Relaxed structures: CaTe

Films of CaTe with (110) faces were cut to different thicknesses. Each has the bulk's composition, and bare surfaces. The in-plane lattice was held at the bulk's, and all atoms relaxed.

The (110) surface of CaTe (Fm-3m), 15.6 Å film, relaxed in PBEsol (GPAW):
14
Lattice="6.2973 0 0 0 4.4529 0 0 0 26.3626" pbc="T T F"
Te 0 2.226 6.409
Ca 3.149 2.226 6.718
Ca 0 0 8.593
Te 3.149 0 8.761
Te 0 2.226 10.932
Ca 3.149 2.226 10.999
Ca 0 0 13.181
Te 3.149 0 13.181
Te 0 2.226 15.431
Ca 3.149 2.226 15.363
Te 3.149 0 17.602
Ca 0 0 17.77
Ca 3.149 2.226 19.645
Te 0 2.226 19.954

The (110) surface of CaTe (Fm-3m), 20.0 Å film, relaxed in PBEsol (GPAW):
18
Lattice="6.2973 0 0 0 4.4529 0 0 0 30.8167" pbc="T T F"
Te 0 2.226 6.403
Ca 3.149 2.226 6.721
Ca 0 0 8.583
Te 3.149 0 8.764
Te 0 2.226 10.921
Ca 3.149 2.226 11.011
Ca 0 0 13.154
Te 3.149 0 13.192
Te 0 2.226 15.408
Ca 3.149 2.226 15.408
Te 3.149 0 17.624
Ca 0 0 17.663
Ca 3.149 2.226 19.805
Te 0 2.226 19.895
Te 3.149 0 22.052
Ca 0 0 22.233
Ca 3.149 2.226 24.096
Te 0 2.226 24.414
